Relaxed structures: Zr3GeO8

One point defect at a time was put into Zr3GeO8: Ge-on-Zr antisite (8-fold site); Zr vacancy (4-fold site). The perfect cell has 24 atoms. Its lattice was held, and the atoms relaxed.

A neutral Ge-on-Zr antisite (8-fold site) in Zr3GeO8 (I-42m), 24-atom cell, relaxed in r2SCAN (VASP):
{"group": "Amm2", "cell": {"a": 7.098, "b": 7.098, "c": 10.494}, "sites": [["Ge", "2a", 0, 0, 0.0026], ["Ge", "2a", 0, 0, 0.5025], ["Ge", "2b", 0.5, 0, 0.4973], ["O", "4c", 0.1835, 0, 0.651], ["O", "4c", 0.211, 0, 0.9091], ["O", "4c", 0.2857, 0, 0.4082], ["O", "4c", 0.3046, 0, 0.16], ["O", "4d", 0, 0.1861, 0.3538], ["O", "4d", 0, 0.2103, 0.0961], ["O", "4e", 0.5, 0.1929, 0.8349], ["O", "4e", 0.5, 0.2145, 0.5857], ["Zr", "2b", 0.5, 0, 0.9982], ["Zr", "8f", 0.2455, 0.248, 0.2504]]}

A neutral Ge-on-Zr antisite (8-fold site) in Zr3GeO8 (I-42m), 24-atom cell, relaxed in PBEsol (VASP):
{"group": "Amm2", "cell": {"a": 7.075, "b": 7.075, "c": 10.429}, "sites": [["Ge", "2a", 0, 0, 0.0022], ["Ge", "2a", 0, 0, 0.5019], ["Ge", "2b", 0.5, 0, 0.4977], ["O", "4c", 0.1851, 0, 0.6519], ["O", "4c", 0.2124, 0, 0.9082], ["O", "4c", 0.2836, 0, 0.408], ["O", "4c", 0.3033, 0, 0.1591], ["O", "4d", 0, 0.1875, 0.3517], ["O", "4d", 0, 0.2132, 0.0953], ["O", "4e", 0.5, 0.1946, 0.8371], ["O", "4e", 0.5, 0.215, 0.5879], ["Zr", "2b", 0.5, 0, 0.9987], ["Zr", "8f", 0.2461, 0.2488, 0.2503]]}

A neutral Zr vacancy (4-fold site) in Zr3GeO8 (I-42m), 24-atom cell, spin-polarized, relaxed in r2SCAN (VASP):
23
Lattice="-2.5097 2.5097 -5.2471 2.5097 -2.5097 -5.2471 -5.0193 -5.0193 0" pbc="T T T"
O -3.722 -4.134 -9.672
O -1.171 -0.903 -9.512
Zr 0 -2.51 -7.854
Zr -2.51 0 -7.767
O -4.026 -3.978 -6.931
O -0.883 -1.004 -6.895
O -3.423 -6.375 -6.183
O -1.596 -3.663 -6.183
O -3.386 -1.204 -6.118
O -1.634 1.204 -6.118
Zr -5.02 -4.977 -5.252
Zr -5.019 -0.043 -5.252
Ge -7.497 -2.535 -5.245
Ge -2.542 -2.484 -5.245
O -3.807 -3.395 -4.425
O -1.339 -1.606 -4.265
O -3.973 -6.015 -3.607
O -1.047 -4.024 -3.607
O -4.02 -0.899 -3.562
O -1 0.899 -3.562
Zr -5.019 -2.51 -2.723
O -3.503 -3.551 -1.684
O -1.626 -1.505 -1.648
